Relaxed structures: TaNb5N6

In TaNb5N6, every Ta atom was replaced by Ti, V or Zr. Each began in the structure of TaNb5N6, and the atoms and the lattice relaxed within its symmetry.

TaNb5N6 (R32), relaxed in PBEsol (our DFT code):
{"group": "R32", "cell": {"a": 5.081, "c": 17.156}, "sites": [["N", "18f", 0.0002, 0.3307, 0.5831], ["Nb", "3a", 0, 0, 0], ["Nb", "6c", 0, 0, 0.1666], ["Nb", "6c", 0, 0, 0.333], ["Ta", "3b", 0, 0, 0.5]]}

TaNb5N6 (R32), relaxed in OFR2 (VASP):
{"group": "R32", "cell": {"a": 5.096, "c": 17.225}, "sites": [["N", "18f", 0.0001, 0.3309, 0.5832], ["Nb", "3a", 0, 0, 0], ["Nb", "6c", 0, 0, 0.1666], ["Nb", "6c", 0, 0, 0.333], ["Ta", "3b", 0, 0, 0.5]]}

TiNb5N6 (R32), relaxed in r2SCAN (our DFT code):
{"group": "R32", "cell": {"a": 5.097, "c": 17.06}, "sites": [["N", "18f", 0.0001, 0.3316, 0.4169], ["Nb", "3a", 0, 0, 0], ["Nb", "6c", 0, 0, 0.1668], ["Nb", "6c", 0, 0, 0.3341], ["Ti", "3b", 0, 0, 0.5]]}

TiNb5N6 (R32), relaxed in PBEsol (our DFT code):
{"group": "R32", "cell": {"a": 5.064, "c": 16.951}, "sites": [["N", "18f", 0.0001, 0.3315, 0.4169], ["Nb", "3a", 0, 0, 0], ["Nb", "6c", 0, 0, 0.1668], ["Nb", "6c", 0, 0, 0.334], ["Ti", "3b", 0, 0, 0.5]]}

TiNb5N6 (R32), relaxed in OFR2 (VASP):
{"group": "R32", "cell": {"a": 5.081, "c": 17.019}, "sites": [["N", "18f", 0.0001, 0.3315, 0.4169], ["Nb", "3a", 0, 0, 0], ["Nb", "6c", 0, 0, 0.1668], ["Nb", "6c", 0, 0, 0.334], ["Ti", "3b", 0, 0, 0.5]]}

VNb5N6 (R32), relaxed in PBEsol (our DFT code):
{"group": "R32", "cell": {"a": 5.031, "c": 16.928}, "sites": [["N", "18f", 0.0006, 0.3295, 0.4182], ["Nb", "3a", 0, 0, 0], ["Nb", "6c", 0, 0, 0.1667], ["Nb", "6c", 0, 0, 0.3343], ["V", "3b", 0, 0, 0.5]]}

VNb5N6 (R32), relaxed in OFR2 (VASP):
{"group": "R32", "cell": {"a": 5.047, "c": 16.997}, "sites": [["N", "18f", 0.0006, 0.33, 0.4182], ["Nb", "3a", 0, 0, 0], ["Nb", "6c", 0, 0, 0.1667], ["Nb", "6c", 0, 0, 0.3343], ["V", "3b", 0, 0, 0.5]]}

ZrNb5N6 (R32), relaxed in r2SCAN (our DFT code):
{"group": "R32", "cell": {"a": 5.161, "c": 17.289}, "sites": [["N", "18f", 0.0007, 0.3375, 0.5851], ["Nb", "3a", 0, 0, 0], ["Nb", "6c", 0, 0, 0.1667], ["Nb", "6c", 0, 0, 0.3329], ["Zr", "3b", 0, 0, 0.5]]}

ZrNb5N6 (R32), relaxed in PBEsol (our DFT code):
{"group": "R32", "cell": {"a": 5.127, "c": 17.173}, "sites": [["N", "18f", 0.0007, 0.3379, 0.585], ["Nb", "3a", 0, 0, 0], ["Nb", "6c", 0, 0, 0.1667], ["Nb", "6c", 0, 0, 0.333], ["Zr", "3b", 0, 0, 0.5]]}

ZrNb5N6 (R32), relaxed in OFR2 (VASP):
{"group": "R32", "cell": {"a": 5.144, "c": 17.242}, "sites": [["N", "18f", 0.0007, 0.3377, 0.585], ["Nb", "3a", 0, 0, 0], ["Nb", "6c", 0, 0, 0.1667], ["Nb", "6c", 0, 0, 0.3329], ["Zr", "3b", 0, 0, 0.5]]}
